Relaxed structures: Fe2Co

The amount of Ni in Fe2Co was varied, by putting it in place of one Co atom in cells of 24 and 12 atoms. In each cell the atoms and the lattice relaxed.

Fe2Co (P-6m2), relaxed in HISS:
{"group": "P-6m2", "cell": {"a": 2.396, "c": 12.019}, "sites": [["Co", "2i", "2/3", "1/3", 0.1713], ["Fe", "1c", "1/3", "2/3", 0], ["Fe", "1f", "2/3", "1/3", 0.5], ["Fe", "2h", "1/3", "2/3", 0.3335]]}

Fe2Co (P-6m2), relaxed in HSE06:
{"group": "P-6m2", "cell": {"a": 2.41, "c": 11.554}, "sites": [["Co", "2i", "2/3", "1/3", 0.1672], ["Fe", "1c", "1/3", "2/3", 0], ["Fe", "1f", "2/3", "1/3", 0.5], ["Fe", "2h", "1/3", "2/3", 0.3387]]}

Ni substituting for Co in Fe2Co (P-6m2), 12.5% Ni, spin-polarized, relaxed in PBEsol (doubtful):
{"group": "P3m1", "cell": {"a": 4.878, "c": 11.7}, "sites": [["Co", "1a", 0, 0, 0.1702], ["Co", "3d", 0.0004, 0.5002, 0.8323], ["Co", "3d", 0.0011, 0.5006, 0.1685], ["Fe", "1a", 0, 0, 0.4988], ["Fe", "1b", "1/3", "2/3", 0.0005], ["Fe", "1b", "1/3", "2/3", 0.3373], ["Fe", "1b", "1/3", "2/3", 0.6622], ["Fe", "3d", 0.3358, 0.1679, 0.336], ["Fe", "3d", 0.337, 0.1685, 0.6625], ["Fe", "3d", 0.3371, 0.1685, 0.0012], ["Fe", "3d", 0.5001, 0.0001, 0.4994], ["Ni", "1a", 0, 0, 0.8312]]}

Ni substituting for Co in Fe2Co (P-6m2), 25% Ni, spin-polarized, relaxed in PBEsol (doubtful: the cells may be in different spin or electronic states, so their differences needn't come from the stated change):
12
Lattice="2.4342 0 0 -1.2171 2.108 0 0 0 23.4473" pbc="T T T"
Co 1.217 0.703 1.948
Fe 0 1.405 3.901
Fe 1.217 0.703 5.803
Fe 0 1.405 7.703
Ni 1.217 0.703 9.725
Fe 0 1.405 11.761
Co 1.217 0.703 13.772
Fe 0 1.405 15.736
Fe 1.217 0.703 17.623
Fe 0 1.405 19.521
Co 1.217 0.703 21.477
Fe 0 1.405 23.438
